Relaxed structures: MnFe2Co

Films of MnFe2Co with (11-20) faces were cut to different thicknesses. Each has the bulk's composition, and bare surfaces. The in-plane lattice was held at the bulk's, and all atoms relaxed.

The (11-20) surface of MnFe2Co (P3m1), 3.7 Å film, relaxed in PBEsol (VASP) (doubtful):
12
Lattice="7.7336 0 0 0 4.2147 0 0 0 15.4334" pbc="T T F"
Fe 1.925 0.353 6.586
Fe 3.859 1.738 6.634
Co 5.799 3.168 6.573
Mn 0.026 1.749 6.661
Co 5.796 1.052 7.717
Fe 1.956 2.462 7.717
Fe 3.837 3.872 7.717
Mn 7.728 3.885 7.717
Fe 1.925 0.353 8.848
Mn 0.026 1.749 8.773
Fe 3.859 1.738 8.8
Co 5.799 3.168 8.861

The (11-20) surface of MnFe2Co (P3m1), 4.9 Å film, relaxed in PBEsol (VASP) (doubtful):
16
Lattice="7.7336 0 0 0 4.2147 0 0 0 16.65" pbc="T T F"
Mn 0.013 0.989 6.636
Fe 3.842 2.516 6.614
Fe 1.951 3.859 6.7
Co 5.791 3.874 6.663
Fe 1.942 1.732 7.645
Co 5.8 1.754 7.644
Fe 3.854 0.378 7.731
Mn 0.008 3.162 7.698
Fe 3.854 2.485 8.919
Mn 0.008 1.054 8.952
Fe 1.942 3.84 9.005
Co 5.8 3.862 9.006
Fe 1.951 1.752 9.95
Fe 3.842 0.408 10.036
Co 5.791 1.767 9.987
Mn 0.013 3.097 10.014

The (11-20) surface of MnFe2Co (P3m1), 6.1 Å film, relaxed in PBEsol (VASP) (doubtful):
20
Lattice="7.7336 0 0 0 4.2147 0 0 0 17.8667" pbc="T T F"
Mn 0.02 2.137 6.597
Fe 3.845 2.172 6.634
Fe 1.952 3.453 6.603
Co 5.79 3.49 6.61
Mn 0.015 0.022 7.675
Fe 3.853 0.075 7.719
Fe 1.906 1.349 7.703
Co 5.82 1.361 7.709
Mn 0.025 2.123 8.933
Fe 3.836 2.127 8.933
Fe 1.928 3.478 8.933
Co 5.811 3.494 8.933
Fe 3.853 0.075 10.147
Mn 0.015 0.022 10.192
Fe 1.906 1.349 10.163
Co 5.82 1.361 10.158
Fe 3.845 2.172 11.233
Mn 0.02 2.137 11.269
Fe 1.952 3.453 11.264
Co 5.79 3.49 11.257

The (11-20) surface of MnFe2Co (P3m1), 7.3 Å film, relaxed in PBEsol (VASP) (doubtful):
24
Lattice="7.7336 0 0 0 4.2147 0 0 0 19.0834" pbc="T T F"
Mn 0.018 2.135 6.608
Fe 3.852 2.132 6.614
Fe 1.966 3.484 6.594
Co 5.768 3.498 6.597
Mn 0.02 4.204 7.626
Fe 3.84 0.058 7.722
Fe 1.919 1.379 7.712
Co 5.821 1.362 7.728
Mn 0.021 2.116 8.937
Fe 3.842 2.123 8.93
Fe 1.924 3.504 8.927
Co 5.811 3.506 8.922
Mn 0.021 0.009 10.146
Fe 3.842 0.016 10.153
Fe 1.924 1.397 10.156
Co 5.811 1.399 10.161
Fe 3.84 2.166 11.361
Fe 1.919 3.487 11.371
Co 5.821 3.469 11.356
Mn 0.02 2.097 11.458
Mn 0.018 0.028 12.476
Fe 3.852 0.024 12.469
Fe 1.966 1.377 12.489
Co 5.768 1.391 12.487
